Crystal record: Ga3NAsSb (Cm)

The starting structure is that of GaSb (F-43m), with 1/3 of the Sb replaced by As and 1/3 of the Sb replaced by N in one ordered arrangement.

Structure relaxed by r2SCAN in our DFT code. Relaxed separately: PBEsol (our DFT code) and the machine-learned potential PET-OMAD-S.

Computing times, on virtual CPUs of a shared AMD EPYC server
Method | k-points | One run
r2SCAN (our DFT code) | 10×8×10 | 2.5 min on 2 CPUs
r2SCAN (VASP) | 10×8×10 | not given
PBEsol (our DFT code) | 10×8×10 | 2.4 min on 1 CPU
MGGAC (VASP) | 10×8×10 | not given
r2SCAN+SOC (our DFT code) | 10×8×10 | 3.3 min on 4 CPUs
HSE06 (our DFT code) | 10×8×10 | 2.7 min on 12 CPUs
PET-OMAD-S | n/a | under 1 s on 1 CPU
One run is the wall time to compute the 6-atom cell from scratch, at fixed geometry with those k-points, plus any analysis of its bands, orbitals and charges, which differs between methods.

The density of states is a broadened average over interpolated bands, and can be 20% or more from the value at the Fermi level itself.

The crystal is monoclinic (Cm). Its primitive cell in extended XYZ format, in Å:
6
Lattice="0 3.8351 0 -2.309 0 4.8713 6.4018 -1.9175 0.0246" pbc="T T T"
N 1.145 0 2.018
Ga 0.305 0 0.255
Ga 0.671 1.918 2.875
Ga 3.088 0 1.817
As -1.672 1.918 3.652
Sb 4.072 1.918 0.393

At 0 K, PBEsol finds no imaginary vibration at the zone centre, though PET-OMAD-S finds it unstable, with imaginary vibration in a supercell of 48 atoms (down to 41i cm⁻¹).

Property | r2SCAN | PBEsol | PET-OMAD-S
Formation energy (eV/atom) | −0.188 | −0.118 | −0.137
Volume per atom (Å³) | 19.97 | 19.78 | 19.68
Bulk modulus (GPa) | n/a | 79 | 77
Density of states at E_F (states/eV per atom) | 0.10 | 0.12 | n/a
Shear modulus (GPa) | n/a | 42 | 40
Debye temperature from elasticity (K) | n/a | 327 | 319
Highest phonon at Γ (cm⁻¹) | n/a | 568 | 563

It has no band gap in r2SCAN. It has none in HSE06 either.